Relaxed structures: CoCuInSb

A uniaxial stress strained CoCuInSb along [010]. Positive strain is tensile. Indices refer to the conventional cell of the ordered crystal (P2/m). The atoms and the rest of the lattice relaxed, so that the only stress is the imposed one.

CoCuInSb (P2/m), -0.8% uniaxial strain along [010], relaxed in r2SCAN (VASP):
{"group": "P2/m", "cell": {"a": 5.043, "b": 3.935, "c": 7.069, "beta": 91.92}, "sites": [["Co", "1b", 0, 0.5, 0], ["Co", "1g", 0.5, 0, 0.5], ["Cu", "1c", 0, 0, 0.5], ["Cu", "1e", 0.5, 0.5, 0], ["In", "2m", 0.2386, 0, 0.8293], ["Sb", "2n", 0.266, 0.5, 0.3257]]}

CoCuInSb (P2/m), -0.8% uniaxial strain along [010], relaxed in PBEsol (VASP):
{"group": "P2/m", "cell": {"a": 5.007, "b": 3.912, "c": 7.023, "beta": 91.85}, "sites": [["Co", "1b", 0, 0.5, 0], ["Co", "1g", 0.5, 0, 0.5], ["Cu", "1c", 0, 0, 0.5], ["Cu", "1e", 0.5, 0.5, 0], ["In", "2m", 0.2394, 0, 0.8297], ["Sb", "2n", 0.2647, 0.5, 0.3264]]}

CoCuInSb (P2/m), +0.8% uniaxial strain along [010], relaxed in r2SCAN (VASP):
{"group": "P2/m", "cell": {"a": 5.025, "b": 3.998, "c": 7.026, "beta": 91.9}, "sites": [["Co", "1b", 0, 0.5, 0], ["Co", "1g", 0.5, 0, 0.5], ["Cu", "1c", 0, 0, 0.5], ["Cu", "1e", 0.5, 0.5, 0], ["In", "2m", 0.2384, 0, 0.832], ["Sb", "2n", 0.2656, 0.5, 0.3275]]}

CoCuInSb (P2/m), +0.8% uniaxial strain along [010], relaxed in PBEsol (VASP):
{"group": "P2/m", "cell": {"a": 4.988, "b": 3.975, "c": 6.978, "beta": 91.82}, "sites": [["Co", "1b", 0, 0.5, 0], ["Co", "1g", 0.5, 0, 0.5], ["Cu", "1c", 0, 0, 0.5], ["Cu", "1e", 0.5, 0.5, 0], ["In", "2m", 0.2393, 0, 0.8325], ["Sb", "2n", 0.2642, 0.5, 0.3285]]}

CoCuInSb (P2/m), +1.6% uniaxial strain along [010], relaxed in r2SCAN (VASP):
{"group": "P2/m", "cell": {"a": 5.016, "b": 4.03, "c": 7.007, "beta": 91.88}, "sites": [["Co", "1b", 0, 0.5, 0], ["Co", "1g", 0.5, 0, 0.5], ["Cu", "1c", 0, 0, 0.5], ["Cu", "1e", 0.5, 0.5, 0], ["In", "2m", 0.2383, 0, 0.8333], ["Sb", "2n", 0.2652, 0.5, 0.3283]]}

CoCuInSb (P2/m), +1.6% uniaxial strain along [010], relaxed in PBEsol (VASP):
{"group": "P2/m", "cell": {"a": 4.98, "b": 4.006, "c": 6.955, "beta": 91.8}, "sites": [["Co", "1b", 0, 0.5, 0], ["Co", "1g", 0.5, 0, 0.5], ["Cu", "1c", 0, 0, 0.5], ["Cu", "1e", 0.5, 0.5, 0], ["In", "2m", 0.2393, 0, 0.8339], ["Sb", "2n", 0.2639, 0.5, 0.3294]]}

CoCuInSb (P2/m), +1.6% uniaxial strain along [010], other dimensions held, relaxed in r2SCAN (VASP):
{"group": "P2/m", "cell": {"a": 5.033, "b": 4.03, "c": 7.046, "beta": 91.91}, "sites": [["Co", "1b", 0, 0.5, 0], ["Co", "1g", 0.5, 0, 0.5], ["Cu", "1c", 0, 0, 0.5], ["Cu", "1e", 0.5, 0.5, 0], ["In", "2m", 0.238, 0, 0.8326], ["Sb", "2n", 0.2659, 0.5, 0.3277]]}

CoCuInSb (P2/m), +1.6% uniaxial strain along [010], other dimensions held, relaxed in PBEsol (VASP):
{"group": "P2/m", "cell": {"a": 4.997, "b": 4.006, "c": 7.0, "beta": 91.83}, "sites": [["Co", "1b", 0, 0.5, 0], ["Co", "1g", 0.5, 0, 0.5], ["Cu", "1c", 0, 0, 0.5], ["Cu", "1e", 0.5, 0.5, 0], ["In", "2m", 0.2389, 0, 0.8331], ["Sb", "2n", 0.2647, 0.5, 0.3288]]}
